Pt2InSn (P4/mmm)

Pt2InSn was derived from Rh2InSn (P4/mmm) by replacing Rh by Pt.

How was it computed?
Our DFT code relaxed the cell in r2SCAN, with our DFT code's soft PAW datasets, plane waves to 500 eV, Gaussian smearing of 0.1 eV. A copy was also relaxed with the hybrid HSE06 (our DFT code).

Computing times, on virtual CPUs of a shared AMD EPYC server
Method | k-points | One run
r2SCAN (our DFT code) | 9×9×11 | 36 s on 1 CPU
LAK (VASP) | 9×9×11 | not given
HSE06 (our DFT code) | 7×7×9 | 24 s on 4 CPUs
One run is the wall time to compute the 4-atom cell from scratch, at fixed geometry with those k-points, plus any analysis of its bands, orbitals and charges, which differs between methods.

The plasma energy is the unscreened one, from the bands' slopes on the Fermi surface, which was sampled on a fine grid of its own, and not on the k-mesh. It is not the plasmon's energy, which is shifted by transitions between bands. Among metals that have been measured, Drude fits to optical data mostly come within 10% of such values for simple and noble metals. They are up to about 40% lower for transition metals and their compounds, and lower still for strongly correlated ones. The mean over directions is a root mean square. Spin-orbit coupling can matter with Pt: in tests on metals with 5d elements, it lowered the plasma energy by 5% typically and 17% at most. The product ρλ of resistivity and mean free path follows from the Fermi surface alone, which was sampled on a fine grid of its own, and not on the k-mesh. It assumes one mean free path λ for all electrons, and gives neither ρ nor λ by itself. The smaller it is, the less resistivity a thin film's or wire's surfaces add. As a guide to real films it is rough: among metals that have been measured, fits to resistivity against thickness match it for some, and are larger for most, at times tenfold. The mean over directions is a harmonic one. Spin-orbit coupling can matter with Pt: in tests on W and Pt, it raised ρλ by 10 to 25%. HSE06 tends to make a metal's bands too wide and its moments too large, so a GGA is often nearer to measurement.

Where are the atoms?
{"space_group": "P4/mmm (No. 123)", "abc_angstrom": [4.653, 4.653, 3.351], "angles": [90, 90, 90], "sites": [["Pt", "2e", 0, 0.5, 0.5], ["In", "1a", 0, 0, 0], ["Sn", "1c", 0.5, 0.5, 0]]}

What is known of its stability?
At 0 K, PBEsol in our DFT code finds an imaginary vibration in a supercell of 144 atoms, which may only come from too few k-points, though PBEsol in the program VASP finds no imaginary vibration at the zone centre.

What does the calculation predict?
Method | Formation energy (eV/atom) | Volume per atom (Å³) | Drude plasma energy (mean over directions), in eV | Resistivity times mean free path, ρλ (mean over directions), in 10⁻¹⁶ Ω m²
r2SCAN | −0.317 | 18.13 | 6.89 | 10.8
HSE06 | −0.446 | 18.05 | n/a | n/a

It has no band gap in r2SCAN. It has none in HSE06 either.